Computed properties of Ru3Ag (Cmmm)

This crystal was built from Pt3Ag (Cmmm; itself made from Pt by substitution) by replacing Pt by Ru.

PBEsol: plane-wave DFT (VASP), gave the structure
MACE-MPA-0: machine-learned potential, relaxed for itself

Computing times, on virtual CPUs of a shared server
Method | k-points | One run
PBEsol (VASP) | 9×9×15 | not given
r2SCAN (Quantum ESPRESSO) | 9×9×15 | 4.4 min on 12 CPUs
MACE-MPA-0 | n/a | under 1 s on 1 CPU
One run is the wall time to compute the 4-atom cell from scratch, at fixed geometry with those k-points, plus any analysis of its bands, orbitals and charges, which differs between methods.

A machine-learned potential finds that this structure, once disturbed, distorts and gains at least 28 meV per atom. The density of states is a broadened average over interpolated bands, and can be 20% or more from the value at the Fermi level itself. The Fermi velocity is from interpolated bands, which at times puts it 10 to 20% too low.

The crystal is orthorhombic (Cmmm). Its primitive cell in POSCAR format:
Ru3Ag
1.0
0 -3.8427 -2.7057
0 3.8427 -2.7057
2.6958 0 0
Ag Ru
1 3
Direct
0 0 0.5
0 0.5 0
0.5 0.5 0.5
0.5 0 0

At 0 K, PBEsol finds it unstable, with imaginary vibration at the zone centre (down to 60i cm⁻¹). In PBEsol it is unstable against its elements.

Property | Method and value
Formation energy (eV/atom) | PBEsol gives 0.531, MACE-MPA-0 gives 0.535
Volume per atom (Å³) | PBEsol gives 14.01, MACE-MPA-0 gives 14.57
Bulk modulus (GPa) | MACE-MPA-0 gives 236
Density of states at E_F (states/eV per atom) | PBEsol gives 1.34
Highest phonon at Γ (cm⁻¹) | PBEsol gives 253, MACE-MPA-0 gives 199
Mean Fermi velocity (10⁵ m/s) | PBEsol gives 3.5

It has no band gap in PBEsol, and the states at the Fermi level are mainly Ru d.